Computed properties of Ti3C2P (P63/mmc)

This crystal was built from Zr3C2P (P63/mmc) by replacing Zr by Ti.

Structure relaxed by r2SCAN in our DFT code. Relaxed separately: the hybrid HSE06 (our DFT code) and PBEsol (our DFT code).

Computing times, on virtual CPUs of a shared AMD EPYC server
Method | k-points | One run
r2SCAN (our DFT code) | 11×11×2 | 34 s on 1 CPU
PBEsol (our DFT code) | 11×11×2 | 26 s on 1 CPU
revTPSS (VASP) | 11×11×2 | not given
HSE12s (our DFT code) | 10×10×2 | 40 s on 4 CPUs
HSE06 (our DFT code) | 10×10×2 | 39 s on 4 CPUs
One run is the wall time to compute the 12-atom cell from scratch, at fixed geometry with those k-points, plus any analysis of its bands, orbitals and charges, which differs between methods.

The formation energy's elemental references include diamond-cubic C and orthorhombic P. The resistivity is only the part that phonons cause in a perfect, ordered crystal, by the Boltzmann equation with harmonic phonons and no thermal expansion. In tests, half of 74 compounds measured 1.1 to 2 times r2SCAN's value, or 1.2 to 2.1 times PBEsol's, in part from their defects. A quarter measured more, carbides often several times as much, and a few about a third less than was computed. The mean over directions is the inverse of the mean conductivity, and is near a polycrystal's value. HSE06 tends to make a metal's bands too wide and its moments too large, so a GGA is often nearer to measurement.

The crystal is hexagonal (P63/mmc). Its primitive cell in extended XYZ format, in Å:
12
Lattice="3.1525 0 0 -1.5763 2.7302 0 0 0 16.3808" pbc="T T T"
C 0 1.82 9.455
C 1.576 0.91 6.926
C 1.576 0.91 1.264
C 0 1.82 15.117
P 0 0 4.095
P 0 0 12.286
Ti 0 0 0
Ti 0 0 8.19
Ti 0 1.82 2.371
Ti 1.576 0.91 14.01
Ti 1.576 0.91 10.561
Ti 0 1.82 5.819

At 0 K, r2SCAN finds no imaginary vibration in a supercell of 600 atoms.

Formation energy (eV/atom): r2SCAN gives −1.136, HSE06 gives −1.132, PBEsol gives −1.061
Volume per atom (Å³): r2SCAN gives 11.75, HSE06 gives 11.54, PBEsol gives 11.44
Resistivity from phonons at 300 K (mean over directions), in μΩ cm: r2SCAN gives 23.4, PBEsol gives 30.5
Bulk modulus (GPa): PBEsol gives 219

It has no band gap in r2SCAN, and the states at the Fermi level are mainly Ti d. It has none in HSE12s or HSE06 either.